Relaxed structures: PtAu

The crystal structure of PtAu was changed from CuPt type to P-6m2 or CsCl type. The composition was held, and the atoms and the lattice relaxed within each structure's symmetry.

PtAu (Pm-3m), unstable to distortion according to a learned potential, relaxed in PBEsol:
{"group": "Pm-3m", "cell": {"a": 3.176}, "sites": [["Au", "1b", 0.5, 0.5, 0.5], ["Pt", "1a", 0, 0, 0]]}
